Ni4CuIn (F-43m)

The starting structure is a calculated one from the Alexandria database (agm003199697).

How was it computed?
The geometry is from PBEsol (Quantum ESPRESSO, 50 Ry cutoff) under symmetry constraints. Single-point runs followed with the hybrid HSE06 (our DFT code) and MS-PBEl (VASP). Values from the machine-learned potential MACE-MPA-0 follow a separate relaxation.

Computing times, on virtual CPUs of a shared AMD EPYC server
Method | k-points | One run
PBEsol (Quantum ESPRESSO) | 9×9×9 | not given
MS-PBEl (VASP) | 9×9×9 | not given
r2SCAN (our DFT code) | 9×9×9 | 16 s on 1 CPU
HSE06 (our DFT code) | 7×7×7 | 52 s on 4 CPUs
MACE-MPA-0 | n/a | under 1 s on 1 CPU
One run is the wall time to compute the 6-atom cell from scratch, at fixed geometry with those k-points, plus any analysis of its bands, orbitals and charges, which differs between methods.

The properties listed below are for a state with no moment on Ni. HSE06 tends to make a metal's bands too wide and its moments too large, so a GGA is often nearer to measurement. MS-PBEl is a meta-GGA “made simple”, meant for molecules on metals. The density of states is a broadened average over interpolated bands, and can be 20% or more from the value at the Fermi level itself.

Where are the atoms?
The crystal is cubic, F-43m (No. 216), with a = 6.638 Å. Its sites are Ni 16e (0.125, 0.125, 0.625); Cu 4a (0, 0, 0); In 4c (1/4, 1/4, 1/4).

What is known of its stability?
At 0 K, PBEsol in our DFT code finds no imaginary vibration at the zone centre.

What does the calculation predict?
Formation energy (eV/atom): PBEsol gives 0.020, MACE-MPA-0 gives 0.026
Volume per atom (Å³): PBEsol gives 12.19, MACE-MPA-0 gives 12.74
Bulk modulus (GPa): MACE-MPA-0 gives 149
Density of states at E_F (states/eV per atom): PBEsol gives 0.96, HSE06 gives 0.63, MS-PBEl gives 0.88
Shear modulus (GPa): MACE-MPA-0 gives 53
Debye temperature from elasticity (K): MACE-MPA-0 gives 346
Highest phonon at Γ (cm⁻¹): MACE-MPA-0 gives 346

It has no band gap in PBEsol, and the states at the Fermi level are mainly Ni d. It has none in HSE06 either.